Relaxed structures: Ge3Si3N8

In Ge3Si3N8, every Ge atom was replaced by C, Ti, Zr or Hf. Each began in the structure of Ge3Si3N8, and the atoms and the lattice relaxed within its symmetry.

C3Si3N8 (P-6), relaxed in PBEsol (VASP):
{"group": "P-6", "cell": {"a": 7.049, "c": 2.66}, "sites": [["C", "3k", 0.1867, 0.7598, 0.5], ["N", "1d", "1/3", "2/3", 0.5], ["N", "1e", "2/3", "1/3", 0], ["N", "3j", 0.0504, 0.6844, 0], ["N", "3k", 0.006, 0.3023, 0.5], ["Si", "3j", 0.3901, 0.1633, 0]]}

Ti3Si3N8 (P-6), held on the lattice of Ge3Si3N8, relaxed in PBEsol (VASP):
{"group": "P-6", "cell": {"a": 7.833, "c": 2.994}, "sites": [["N", "1b", 0, 0, 0.5], ["N", "1c", "1/3", "2/3", 0], ["N", "3j", 0.3686, 0.3364, 0], ["N", "3k", 0.0239, 0.3637, 0.5], ["Si", "3j", 0.0863, 0.4962, 0], ["Ti", "3k", 0.2681, 0.1771, 0.5]]}
